Relaxed structures: ZrC

In ZrC, one Zr atom in 16 was replaced by Ca, Ag or Cd. All runs used one cell of 32 atoms, in which the atoms and the lattice relaxed.

ZrC (Fm-3m), relaxed in r2SCAN+D3(BJ)-ATM:
{"group": "Fm-3m", "cell": {"a": 4.701}, "sites": [["C", "4b", 0, 0, 0.5], ["Zr", "4a", 0, 0, 0]]}

Ca substituting for Zr in ZrC (Fm-3m), 1 in 16, relaxed in r2SCAN:
{"group": "Im-3m", "cell": {"a": 9.46}, "sites": [["C", "8c", 0.25, 0.25, 0.25], ["C", "12d", 0, 0.25, 0.5], ["C", "12e", 0, 0, 0.2594], ["Ca", "2a", 0, 0, 0], ["Zr", "6b", 0, 0, 0.5], ["Zr", "24h", 0, 0.2499, 0.2499]]}

Ca substituting for Zr in ZrC (Fm-3m), 1 in 16, relaxed in PBEsol:
{"group": "Im-3m", "cell": {"a": 9.371}, "sites": [["C", "8c", 0.25, 0.25, 0.25], ["C", "12d", 0, 0.25, 0.5], ["C", "12e", 0, 0, 0.2586], ["Ca", "2a", 0, 0, 0], ["Zr", "6b", 0, 0, 0.5], ["Zr", "24h", 0, 0.2501, 0.2501]]}

Ca substituting for Zr in ZrC (Fm-3m), 1 in 16, relaxed in r2SCAN+D3(BJ)-ATM:
{"group": "Im-3m", "cell": {"a": 9.438}, "sites": [["C", "8c", 0.25, 0.25, 0.25], ["C", "12d", 0, 0.25, 0.5], ["C", "12e", 0, 0, 0.2593], ["Ca", "2a", 0, 0, 0], ["Zr", "6b", 0, 0, 0.5], ["Zr", "24h", 0, 0.2499, 0.2499]]}

Ag substituting for Zr in ZrC (Fm-3m), 1 in 16, relaxed in r2SCAN:
{"group": "Im-3m", "cell": {"a": 9.423}, "sites": [["Ag", "2a", 0, 0, 0], ["C", "8c", 0.25, 0.25, 0.25], ["C", "12d", 0, 0.25, 0.5], ["C", "12e", 0, 0, 0.2592], ["Zr", "6b", 0, 0, 0.5], ["Zr", "24h", 0, 0.2492, 0.2492]]}

Ag substituting for Zr in ZrC (Fm-3m), 1 in 16, relaxed in PBEsol:
{"group": "Im-3m", "cell": {"a": 9.336}, "sites": [["Ag", "2a", 0, 0, 0], ["C", "8c", 0.25, 0.25, 0.25], ["C", "12d", 0, 0.25, 0.5], ["C", "12e", 0, 0, 0.2582], ["Zr", "6b", 0, 0, 0.5], ["Zr", "24h", 0, 0.2493, 0.2493]]}

Ag substituting for Zr in ZrC (Fm-3m), 1 in 16, relaxed in r2SCAN+D3(BJ)-ATM:
{"group": "Im-3m", "cell": {"a": 9.402}, "sites": [["Ag", "2a", 0, 0, 0], ["C", "8c", 0.25, 0.25, 0.25], ["C", "12d", 0, 0.25, 0.5], ["C", "12e", 0, 0, 0.259], ["Zr", "6b", 0, 0, 0.5], ["Zr", "24h", 0, 0.2492, 0.2492]]}

Cd substituting for Zr in ZrC (Fm-3m), 1 in 16, relaxed in r2SCAN:
{"group": "Im-3m", "cell": {"a": 9.441}, "sites": [["C", "8c", 0.25, 0.25, 0.25], ["C", "12d", 0, 0.25, 0.5], ["C", "12e", 0, 0, 0.2606], ["Cd", "2a", 0, 0, 0], ["Zr", "6b", 0, 0, 0.5], ["Zr", "24h", 0, 0.2495, 0.2495]]}

Cd substituting for Zr in ZrC (Fm-3m), 1 in 16, relaxed in PBEsol:
{"group": "Im-3m", "cell": {"a": 9.354}, "sites": [["C", "8c", 0.25, 0.25, 0.25], ["C", "12d", 0, 0.25, 0.5], ["C", "12e", 0, 0, 0.2602], ["Cd", "2a", 0, 0, 0], ["Zr", "6b", 0, 0, 0.5], ["Zr", "24h", 0, 0.2496, 0.2496]]}

Cd substituting for Zr in ZrC (Fm-3m), 1 in 16, relaxed in r2SCAN+D3(BJ)-ATM:
{"group": "Im-3m", "cell": {"a": 9.42}, "sites": [["C", "8c", 0.25, 0.25, 0.25], ["C", "12d", 0, 0.25, 0.5], ["C", "12e", 0, 0, 0.2604], ["Cd", "2a", 0, 0, 0], ["Zr", "6b", 0, 0, 0.5], ["Zr", "24h", 0, 0.2495, 0.2495]]}
